Trigonal NaSnGaF6 from first principles

NaSnGaF6 was derived from InSnGaF6 (P3) by replacing In by Na.

How was it computed?
Structure relaxed by rVV10 in our DFT code. Also run on that structure: the hybrid HSE06 (our DFT code). Relaxed separately: r2SCAN+rVV10 (our DFT code).

Computing times, on virtual CPUs of a shared AMD EPYC server
Method | k-points | One run
rVV10 (our DFT code) | 6×6×6 | 29 s on 1 CPU
r2SCAN+rVV10 (our DFT code) | 6×6×6 | 25 s on 1 CPU
TASK (VASP) | 6×6×6 | not given
ωB97X (VASP) | 4×4×4 | not given
HSE06 (our DFT code) | 6×6×6 | 55 s on 4 CPUs
HSE06+BSE (VASP) | 7×7×7 | not given
One run is the wall time to compute the 9-atom cell from scratch, at fixed geometry with those k-points, plus any analysis of its bands, orbitals and charges, which differs between methods. The time of a method with +BSE in its name includes its semilocal bands and screening, but not the run whose gap it borrows.

The geometry comes from the rVV10 functional, which tends to make lattice constants too large, by up to about 3%.

Where are the atoms?
data_NaSnGaF6
_symmetry_space_group_name_H-M 'P3'
_symmetry_Int_Tables_number 143
_cell_length_a 5.627
_cell_length_b 5.627
_cell_length_c 4.431
_cell_angle_alpha 90
_cell_angle_beta 90
_cell_angle_gamma 120
loop_
_atom_site_label
_atom_site_fract_x
_atom_site_fract_y
_atom_site_fract_z
F1 0.0016 0.4163 0.2171
F2 0.2437 0.3462 0.6778
Ga1 0.3333 0.6667 0.4339
Na1 0 0 0.0414
Sn1 0.6667 0.3333 0.6155

What is known of its stability?
At 0 K, rVV10 finds no imaginary vibration at the zone centre.

What does the calculation predict?
Property | rVV10 | HSE06 | r2SCAN+rVV10
Band gap (eV) | 4.13 | 5.50 | 4.66
Formation energy (eV/atom) | −2.645 | n/a | −2.769
Volume per atom (Å³) | 13.50 | n/a | 13.04
Bulk modulus (GPa) | 28 | n/a | 33
Harmonic-mean electron mass (m_e) | n/a | n/a | 0.721
Shear modulus (GPa) | 17 | n/a | 18

In rVV10 the gap is indirect; the valence edge is mainly Sn s and F p. ωB97X typically makes a semiconductor's gap 4.2 eV too wide. The hybrid ωB97X in the program VASP disagrees on the band gap, giving 10.25 eV. Local-orbital LDA in the program SIESTA has no result, as its relaxation didn't settle in 14 steps. Excitons were added by the Bethe-Salpeter equation (HSE06+BSE, in VASP), on PBEsol bands moved rigidly to the gap of HSE06. In tests, such excitons' binding energies lay up to 35% above those of published calculations. The ions are held still. In a polar crystal their screening weakens the real binding, at times severalfold if it is well under 1 eV. The equation's k-mesh and limited bands can put its refractive index 5% off, or 10% near the absorption edge. HSE06's gap is often 1 to 3 eV too narrow in a wide-gap crystal, and about 1 eV in a thin film, which puts the excitons too low by as much, and an index up to 15% too high. In HSE06+BSE, the lowest direct exciton's binding energy is 1.09 eV, the lowest bright exciton's energy is 4.55 eV and the mean refractive index at 589 nm is 1.81. The binding energy counts from the smallest direct gap, and that exciton is bright.